BaMgAlSn2 (I-4m2)

This crystal was modelled from BaMgGaSn2 (I-4m2) by replacing Ga by Al.

Our DFT code relaxed the cell in r2SCAN, with our DFT code's soft PAW datasets, plane waves to 500 eV, Gaussian smearing of 0.1 eV. A copy was also relaxed with the hybrid HSE06 (our DFT code), PBEsol (our DFT code) and the machine-learned potential SevenNet-0.

Computing times, on virtual CPUs of a shared AMD EPYC server
Method | k-points | One run
r2SCAN (our DFT code) | 9×9×9 | 95 s on 1 CPU
PBEsol (our DFT code) | 9×9×9 | 45 s on 1 CPU
TASK (VASP) | 9×9×9 | not given
MS2 (VASP) | 9×9×9 | not given
HSE06 (our DFT code) | 7×7×7 | 66 s on 4 CPUs
SevenNet-0 | n/a | under 1 s on 1 CPU
One run is the wall time to compute the 5-atom cell from scratch, at fixed geometry with those k-points, plus any analysis of its bands, orbitals and charges, which differs between methods.

HSE06 tends to make a metal's bands too wide and its moments too large, so a GGA is often nearer to measurement. The density of states is a broadened average over interpolated bands, and can be 20% or more from the value at the Fermi level itself.

The crystal is tetragonal (I-4m2). Its primitive cell in extended XYZ format, in Å:
5
Lattice="-4.6858 0 0 0 4.6858 0 2.3429 -2.3429 -6.4849" pbc="T T T"
Mg 0 2.343 -3.242
Al -2.343 0 -3.242
Sn -2.343 2.343 -1.578
Sn 0 0 -4.907
Ba 0 0 0

Formation energy (eV/atom): r2SCAN gives −0.449, HSE06 gives −0.424, PBEsol gives −0.429, SevenNet-0 gives −0.443
Volume per atom (Å³): r2SCAN gives 28.48, HSE06 gives 28.30, PBEsol gives 27.53, SevenNet-0 gives 29.10
Bulk modulus (GPa): HSE06 gives 42, PBEsol gives 43, SevenNet-0 gives 30
Density of states at E_F (states/eV per atom): r2SCAN gives 0.39, HSE06 gives 0.39, PBEsol gives 0.40
Shear modulus (GPa): PBEsol gives 16, SevenNet-0 gives 8
Debye temperature from elasticity (K): PBEsol gives 193, SevenNet-0 gives 139
Highest phonon at Γ (cm⁻¹): r2SCAN gives 245, PBEsol gives 238, SevenNet-0 gives 206

It has no band gap in r2SCAN. It has none in HSE06 either.

At 0 K, r2SCAN finds no imaginary vibration at the zone centre.